Relaxed structures: Nb2B3

The amount of Ni in Nb2B3 was varied, by putting it in place of one Nb atom (12-fold site) in cells of 20 and 10 atoms. In each cell the atoms and the lattice relaxed.

Nb2B3 (Cmcm), relaxed in mBEEF (VASP):
{"group": "Cmcm", "cell": {"a": 3.303, "b": 19.351, "c": 3.104}, "sites": [["B", "4c", 0, 0.3352, 0.25], ["B", "4c", 0, 0.3844, 0.75], ["B", "4c", 0, 0.4771, 0.75], ["Nb", "4c", 0, 0.069, 0.75], ["Nb", "4c", 0, 0.2027, 0.25]]}

Ni substituting for Nb (12-fold site) in Nb2B3 (Cmcm), 12.5% Ni, relaxed in r2SCAN (VASP):
20
Lattice="-3.3389 0.0123 3.1006 3.3389 -0.0123 3.1006 1.6332 9.6549 0" pbc="T T T"
Ni -0.5 1.48 0.775
Nb 1.685 5.718 0.775
B 1.687 0.446 2.309
B -1.652 0.458 2.342
B 1.628 2.186 2.29
Nb 0.01 3.879 2.322
B 0.011 6.467 2.322
B 3.35 6.454 2.329
Nb 1.699 8.333 2.321
B -1.711 2.198 2.361
Nb 0.018 1.321 3.876
B -1.673 3.168 3.876
B 1.657 3.195 3.876
Nb 1.674 5.731 3.876
B 0.016 7.432 3.876
B 3.365 7.421 3.876
B -0.021 9.225 3.876
B 3.381 9.224 3.876
Nb 0.01 3.879 5.429
Nb 1.699 8.333 5.43

Ni substituting for Nb (12-fold site) in Nb2B3 (Cmcm), 12.5% Ni, relaxed in PBEsol (GPAW):
20
Lattice="-3.305 0.0128 3.0879 3.305 -0.0128 3.0879 1.6151 9.6092 0" pbc="T T T"
Ni -0.433 1.481 0.772
Nb 1.661 5.687 0.772
B 1.672 0.444 2.302
B -1.633 0.456 2.33
B -1.694 2.191 2.35
B 1.611 2.178 2.282
Nb 0.003 3.867 2.315
B 0.004 6.431 2.313
B 3.309 6.418 2.319
Nb 1.674 8.291 2.313
Nb 0.019 1.315 3.86
B -1.659 3.16 3.86
B 1.636 3.18 3.86
Nb 1.65 5.699 3.86
B 0.008 7.394 3.86
B 3.325 7.383 3.86
B -0.022 9.18 3.86
B 3.341 9.179 3.86
Nb 0.003 3.867 5.404
Nb 1.674 8.291 5.407

Ni substituting for Nb (12-fold site) in Nb2B3 (Cmcm), 12.5% Ni, relaxed in mBEEF (VASP):
20
Lattice="-3.3307 0.012 3.0776 3.3307 -0.012 3.0776 1.6299 9.5851 0" pbc="T T T"
Ni -0.407 1.478 0.769
Nb 1.675 5.671 0.769
B 1.679 0.443 2.295
B -1.652 0.455 2.321
B -1.708 2.182 2.339
B 1.622 2.17 2.277
Nb 0.006 3.854 2.308
B 0.004 6.425 2.305
B 3.335 6.413 2.311
Nb 1.689 8.275 2.302
Nb 0.018 1.311 3.847
B -1.675 3.139 3.847
B 1.651 3.163 3.847
Nb 1.663 5.685 3.847
B 0.011 7.378 3.847
B 3.35 7.366 3.847
B -0.029 9.159 3.847
B 3.369 9.155 3.847
Nb 0.006 3.854 5.386
Nb 1.689 8.275 5.392

Ni substituting for Nb (12-fold site) in Nb2B3 (Cmcm), 25% Ni, relaxed in r2SCAN (VASP):
10
Lattice="0 -0.0451 -3.0955 -3.3042 0 0 -1.6521 9.588 0.1381" pbc="T T T"
B -3.328 7.354 -2.278
B -3.328 9.169 -2.302
B -1.676 3.054 -2.23
Nb -1.676 5.64 -2.246
Ni -3.328 1.496 -1.954
B -1.676 0.443 -0.889
B -1.676 2.12 -0.678
Nb -3.328 3.798 -0.659
B -3.328 6.421 -0.712
Nb -1.676 8.271 -0.745

Ni substituting for Nb (12-fold site) in Nb2B3 (Cmcm), 25% Ni, relaxed in PBEsol (GPAW):
10
Lattice="0 -0.0514 -3.0861 -3.2694 0 0 -1.6347 9.5311 0.158" pbc="T T T"
B -3.293 7.304 -2.256
B -3.293 9.113 -2.284
B -1.658 3.038 -2.195
Nb -1.658 5.598 -2.222
Ni -3.293 1.48 -1.988
B -1.658 0.439 -0.9
B -3.293 6.373 -0.694
Nb -1.658 8.22 -0.73
B -1.658 2.105 -0.639
Nb -3.293 3.781 -0.638

Ni substituting for Nb (12-fold site) in Nb2B3 (Cmcm), 25% Ni, relaxed in mBEEF (VASP):
10
Lattice="0 -0.0379 -3.0717 -3.296 0 0 -1.648 9.5156 0.1156" pbc="T T T"
B -3.319 7.305 -2.263
B -3.319 9.105 -2.286
B -1.671 3.038 -2.218
Nb -1.671 5.602 -2.236
Ni -3.319 1.463 -2.027
B -1.671 0.449 -0.869
B -1.671 2.111 -0.669
Nb -3.319 3.773 -0.667
B -3.319 6.381 -0.712
Nb -1.671 8.213 -0.741
